Relaxed structures: W4S3Se2Te3

The amount of Sb in W4S3Se2Te3 was varied, by putting it in place of one W atom (next to 4 S, 2 Te and 2 W) in cells of 24 and 12 atoms. In each cell the atoms and the lattice relaxed.

W4S3Se2Te3 (Pm), relaxed in rev-vdW-DF2 (VASP):
{"group": "Pm", "cell": {"a": 5.976, "b": 3.305, "c": 13.874, "beta": 91.26}, "sites": [["S", "1a", 0.5785, 0, 0.894], ["S", "1b", 0.4121, 0.5, 0.4161], ["S", "1b", 0.7627, 0.5, 0.622], ["Se", "1a", 0.2499, 0, 0.1141], ["Se", "1b", 0.0657, 0.5, 0.8415], ["Te", "1a", 0.2715, 0, 0.6225], ["Te", "1a", 0.9178, 0, 0.3453], ["Te", "1b", 0.7386, 0.5, 0.0996], ["W", "1a", 0.6508, 0, 0.5049], ["W", "1a", 0.9735, 0, 0.9718], ["W", "1b", 0.0286, 0.5, 0.4935], ["W", "1b", 0.3506, 0.5, 0.9842]]}

W4S3Se2Te3 (Pm), relaxed in vdW-DF-C09 (SIESTA):
{"group": "Pm", "cell": {"a": 5.944, "b": 3.306, "c": 13.714, "beta": 91.44}, "sites": [["S", "1a", 0.5759, 0, 0.8926], ["S", "1b", 0.413, 0.5, 0.4147], ["S", "1b", 0.7641, 0.5, 0.6236], ["Se", "1a", 0.2506, 0, 0.1173], ["Se", "1b", 0.062, 0.5, 0.8383], ["Te", "1a", 0.2741, 0, 0.6252], ["Te", "1a", 0.9185, 0, 0.3418], ["Te", "1b", 0.7387, 0.5, 0.1018], ["W", "1a", 0.6519, 0, 0.505], ["W", "1a", 0.9721, 0, 0.9715], ["W", "1b", 0.0298, 0.5, 0.4935], ["W", "1b", 0.3494, 0.5, 0.9841]]}

Sb substituting for W (next to 4 S, 2 Te and 2 W) in W4S3Se2Te3 (Pm), 12.5% Sb, relaxed in r2SCAN+rVV10 (VASP):
24
Lattice="0 -6.8338 0 6.1078 -3.4169 0.1211 0.3387 3.4169 13.6341" pbc="T T T"
W 2.062 -5.128 0.229
W 2.062 -1.706 0.229
W 5.889 -6.834 0.457
W 5.894 -3.417 0.459
S 3.446 -6.834 1.437
S 3.44 -3.417 1.445
Se 0.308 -5.127 2.115
Se 0.308 -1.707 2.115
Te 1.82 0 4.858
Te 1.918 -3.417 5.237
S 4.986 -5.076 5.431
S 4.986 -1.758 5.431
W 4.247 -3.417 6.906
W 0.606 -1.413 6.862
W 0.606 1.413 6.862
Sb 3.777 -6.834 7.014
S 2.704 -4.97 8.196
S 2.704 -1.864 8.196
Te 5.959 -6.834 8.798
Te 5.839 -3.417 9.086
Se 1.802 -3.417 12.088
Se 1.807 0 12.096
Te 4.786 -5.131 12.359
Te 4.786 -1.703 12.359

Sb substituting for W (next to 4 S, 2 Te and 2 W) in W4S3Se2Te3 (Pm), 12.5% Sb, relaxed in rev-vdW-DF2 (VASP):
24
Lattice="0 -6.8316 0 6.103 -3.4158 0.127 0.3545 3.4158 13.4862" pbc="T T T"
W 2.063 -5.125 0.228
W 2.063 -1.707 0.228
W 5.877 -6.832 0.465
W 5.884 -3.416 0.468
S 3.452 -6.832 1.439
S 3.446 -3.416 1.45
Se 0.31 -5.127 2.133
Se 0.31 -1.704 2.133
Te 1.827 0 4.765
Te 1.923 -3.416 5.155
S 4.99 -5.068 5.335
S 4.99 -1.763 5.335
W 4.244 -3.416 6.832
W 0.615 -1.418 6.782
W 0.615 1.418 6.782
Sb 3.788 -6.832 6.961
S 2.696 -4.947 8.14
S 2.696 -1.885 8.14
Te 5.978 -6.832 8.762
Te 5.839 -3.416 9.03
Se 1.817 -3.416 11.924
Se 1.822 0 11.93
Te 4.8 -5.13 12.205
Te 4.8 -1.701 12.205

Sb substituting for W (next to 4 S, 2 Te and 2 W) in W4S3Se2Te3 (Pm), 12.5% Sb, relaxed in vdW-DF-C09 (SIESTA):
24
Lattice="0 -6.8347 0 6.0637 -3.4173 0.1422 0.3885 3.4173 13.3738" pbc="T T T"
W 2.041 -5.129 0.225
W 2.041 -1.706 0.225
W 5.832 -6.835 0.471
W 5.84 -3.417 0.476
S 3.415 -6.835 1.439
S 3.404 -3.417 1.454
Se 0.287 -5.129 2.147
Se 0.287 -1.706 2.147
Te 1.86 0 4.69
Te 1.936 -3.417 5.097
S 4.984 -5.067 5.295
S 4.984 -1.768 5.295
W 0.642 -1.411 6.733
W 0.642 1.411 6.733
W 4.241 -3.417 6.797
Sb 3.787 -6.835 6.919
S 2.699 -4.938 8.118
S 2.699 -1.897 8.118
Te 5.959 -6.835 8.733
Te 5.829 -3.417 9.021
Se 1.843 -3.417 11.78
Se 1.851 0 11.789
Te 4.807 -5.134 12.085
Te 4.807 -1.7 12.085

Sb substituting for W (next to 4 S, 2 Te and 2 W) in W4S3Se2Te3 (Pm), 25% Sb, relaxed in r2SCAN+rVV10 (VASP):
12
Lattice="0 -3.3777 0 -6.058 0 -0.1131 -0.2954 0 -13.896" pbc="T T T"
W -4.037 -1.689 -13.769
W -6.296 0 -13.653
S -2.66 0 -12.53
Se -5.759 -1.689 -11.871
S -1.672 -1.689 -8.892
Te -4.987 0 -8.7
Sb -2.56 0 -7.082
W -0.192 -1.689 -6.822
S -4.123 -1.689 -5.691
Te -0.388 0 -4.641
Se -4.333 0 -1.651
Te -1.382 -1.689 -1.388

Sb substituting for W (next to 4 S, 2 Te and 2 W) in W4S3Se2Te3 (Pm), 25% Sb, relaxed in rev-vdW-DF2 (VASP):
12
Lattice="0 -3.371 0 -6.0778 0 -0.0808 -0.2255 0 -13.7199" pbc="T T T"
W -3.98 -1.686 -13.585
W -6.253 0 -13.458
S -2.584 0 -12.354
Se -5.692 -1.686 -11.662
S -1.581 -1.686 -8.818
Te -4.946 0 -8.599
Sb -2.513 0 -6.949
W -0.134 -1.686 -6.732
S -4.139 -1.686 -5.555
Te -0.436 0 -4.51
Se -4.363 0 -1.66
Te -1.403 -1.686 -1.4

Sb substituting for W (next to 4 S, 2 Te and 2 W) in W4S3Se2Te3 (Pm), 25% Sb, relaxed in vdW-DF-C09 (SIESTA):
12
Lattice="0 -3.3788 0 -6.0392 0 -0.0504 -0.1539 0 -13.7292" pbc="T T T"
W -3.881 -1.689 -13.587
W -6.136 0 -13.447
S -2.495 0 -12.358
Se -5.586 -1.689 -11.634
S -1.484 -1.689 -8.835
Te -4.86 0 -8.598
Sb -2.474 0 -6.902
W -0.092 -1.689 -6.731
S -4.092 -1.689 -5.507
Te -0.472 0 -4.48
Se -4.332 0 -1.674
Te -1.392 -1.689 -1.411
